Monoclinic AlLa2 from first principles

This crystal was derived from MgLa2 (C2/c) by replacing Mg by Al.

How was it computed?
PBEsol: plane-wave DFT (our DFT code), gave the structure

Computing times, on virtual CPUs of a shared AMD EPYC server
Method | k-points | One run
PBEsol (our DFT code) | 7×7×6 | 45 s on 1 CPU
MS2 (VASP) | 7×7×6 | not given
HISS+SOC (our DFT code) | 6×6×5 | 3.3 min on 8 CPUs
HSE06 (our DFT code) | 6×6×5 | 75 s on 2 CPUs
One run is the wall time to compute the 6-atom cell from scratch, at fixed geometry with those k-points, plus any analysis of its bands, orbitals and charges, which differs between methods.

The cell's proportions changed by 28% as it relaxed. PBEsol: This metal's shear constants change too much with the k-mesh or smearing to give. The plasma energy is the unscreened one, from the bands' slopes on the Fermi surface, which was sampled on a fine grid of its own, and not on the k-mesh. It is not the plasmon's energy, which is shifted by transitions between bands. Among metals that have been measured, Drude fits to optical data mostly come within 10% of such values for simple and noble metals. They are up to about 40% lower for transition metals and their compounds, and lower still for strongly correlated ones. The mean over directions is a root mean square. The product ρλ of resistivity and mean free path follows from the Fermi surface alone, which was sampled on a fine grid of its own, and not on the k-mesh. It assumes one mean free path λ for all electrons, and gives neither ρ nor λ by itself. The smaller it is, the less resistivity a thin film's or wire's surfaces add. As a guide to real films it is rough: among metals that have been measured, fits to resistivity against thickness match it for some, and are larger for most, at times tenfold. The mean over directions is a harmonic one.

Where are the atoms?
The crystal is monoclinic, C2/c (No. 15), with a = 9.933 Å, b = 5.772 Å, c = 7.381 Å, β = 128.1°. Its sites are Al 4e (0, 0.625, 1/4); La 8f (0.175, 0.130, 0.251).

What does the calculation predict?
Property | PBEsol
Formation energy (eV/atom) | −0.218
Volume per atom (Å³) | 27.75
Drude plasma energy (mean over directions), in eV | 3.55
Resistivity times mean free path, ρλ (mean over directions), in 10⁻¹⁶ Ω m² | 14.5

It has no band gap in PBEsol, and the states at the Fermi level are mainly La d. It has none in HISS+SOC or HSE06 either.

What is known of its stability?
At 0 K, PBEsol finds an imaginary vibration in a supercell of 48 atoms, which may only come from too few k-points. The machine-learned potential SevenNet-l3i5 relaxes the crystal into a higher symmetry, or very nearly so.